Monoclinic Ti2TaNbSe8 from first principles

This crystal was derived from TiNbO4 (C2/m) by replacing O by Se, then replacing 50% of the Nb by Ta in an ordered pattern.

Method
Structure relaxed by PBEsol in the program GPAW. Also run on that structure: the hybrid HSE06 (VASP) and r2SCAN (VASP). Relaxed separately: the machine-learned potential PET-OMAD-S.

Computing times, on virtual CPUs of a shared Intel Xeon server
Method | k-points | One run
PBEsol (GPAW) | 7×7×5 | 4 min on 8 CPUs
r2SCAN (VASP) | 7×7×5 | not given
r2SCAN-L (VASP) | 7×7×5 | not given
HSE06 (VASP) | 6×6×6 | not given
PET-OMAD-S | n/a | under 1 s on 1 CPU
One run is the wall time to compute the 12-atom cell from scratch, at fixed geometry with those k-points, plus any analysis of its bands, orbitals and charges, which differs between methods. HSE06 (VASP) takes its exact exchange from every second k-point along each axis.

HSE06 tends to make a metal's bands too wide and its moments too large, so a GGA is often nearer to measurement. The density of states is a broadened average over interpolated bands, and can be 20% or more from the value at the Fermi level itself.

Structure
The crystal is monoclinic, Cm (No. 8), with a = 15.123 Å, b = 5.074 Å, c = 7.818 Å, β = 109.1°. Its sites are Se 2a (0.9464, 0, 0.688), 2a (0.0524, 0, 0.307), 2a (0.8190, 0, 0.001), 2a (0.1800, 0, 0.999), 2a (0.7165, 0, 0.325), 2a (0.2854, 0, 0.675), 2a (0.6053, 0, 0.648), 2a (0.3945, 0, 0.352); Ti 2a (0.7784, 0, 0.675), 2a (0.2196, 0, 0.327); Ta 2a (0.8928, 0, 0.336); Nb 2a (0.1096, 0, 0.666).

Properties
Formation energy (eV/atom): PBEsol gives −0.758, PET-OMAD-S gives −0.768
Volume per atom (Å³): PBEsol gives 23.62, PET-OMAD-S gives 24.05
Bulk modulus (GPa): PET-OMAD-S gives 47
Density of states within 0.4 eV of E_F (states/eV per atom): PBEsol gives 0.44, HSE06 gives 0.28, r2SCAN gives 0.39

It has no band gap in PBEsol, and the states at the Fermi level are mainly Ti d and Se p. It has none in HSE06 either. The tight-binding model GFN1-xTB disagrees on the density of states within 0.4 eV of E_F, giving 1.19 states/eV per atom.

Stability
At 0 K, PET-OMAD-S finds no imaginary vibration at the zone centre.